Monoclinic BaCoTe2O8 from first principles

The starting structure is a calculated one from the Alexandria database (agm004900950).

r2SCAN: meta-GGA DFT (our DFT code), gave the structure
HSE06: hybrid DFT (our DFT code), relaxed for itself
PBEsol: plane-wave DFT (our DFT code), relaxed for itself

Computing times, on virtual CPUs of a shared AMD EPYC server
Method | k-points | One run
r2SCAN (our DFT code) | 6×6×4 | 2 min on 2 CPUs
r2SCAN (VASP) | 6×6×4 | not given
PBEsol (our DFT code) | 6×6×4 | 91 s on 1 CPU
r2SCAN+rVV10 (our DFT code) | 6×6×4 | 45 s on 2 CPUs
HSE06 (our DFT code) | 6×6×4 | 2.5 min on 8 CPUs
HISS (our DFT code) | 3×3×2 | 97 s on 1 CPU
PBEsol+DMFT (w2dynamics) | 8×8×4 | not given
One run is the wall time to compute the 12-atom cell from scratch, at fixed geometry with those k-points, plus any analysis of its bands, orbitals and charges, which differs between methods. Semilocal runs correct the energies, forces and stresses of HISS (our DFT code) for a coarse k-mesh, and a single run's time leaves them out. DMFT's k-points and times are for primitive cells, which can have fewer atoms, and one run covers its bands and all the iterations of its loop.

Spin-orbit coupling is left out of the properties listed below, though the crystal holds Te. Bulk BaCoTe2O8 was computed with parallel spins. At its relaxed geometry under PBEsol, the lower of two antiparallel starts ends within 15 meV per magnetic atom, so the true order is left open.

The crystal is monoclinic (C2/m). Its primitive cell in POSCAR format:
BaCoTe2O8
1.0
4.2416 -2.9148 -0.0409
4.2416 2.9148 -0.0409
-0.6571 0 7.8815
O Co Te Ba
8 1 2 1
Direct
0.2316 0.2316 0.5167
0.7684 0.7684 0.4833
0.3069 0.3069 0.9134
0.6931 0.6931 0.0866
0.7568 0.2412 0.301
0.2432 0.7588 0.699
0.7588 0.2432 0.699
0.2412 0.7568 0.301
0 0 0.5
0.3767 0.3767 0.702
0.6233 0.6233 0.298
0 0 0

Property | Method and value
Band gap (eV) | r2SCAN gives 0.50, HSE06 gives 2.61, PBEsol gives 0.00
Formation energy (eV/atom) | r2SCAN gives −1.385, HSE06 gives −1.351, PBEsol gives −1.220
Spin moment per atom (μB) | r2SCAN gives 0.25, HSE06 gives 0.25, PBEsol gives 0.25
Volume per atom (Å³) | r2SCAN gives 16.23, HSE06 gives 16.83, PBEsol gives 15.96

In r2SCAN the valence edge is mainly Co d. The hybrid HISS in our DFT code disagrees on the band gap, giving 3.29 eV. Dynamical mean-field theory (PBEsol+DMFT in w2dynamics; U = 8.1 eV and J = 0.88 eV on Co d; a static U of 8 eV on O p and 2 eV on Te p) describes the paramagnet at 600 K. Such results depend on U and J, and a gap is typically 0.6 eV off. The paramagnet is an insulator, whose states are 90% Co d just below the gap and 0% just above. It has a gap of about 1.5 eV and unscreened d moments of up to 2.8 μB.

At 0 K, PBEsol finds a vibration that is very soft or unstable.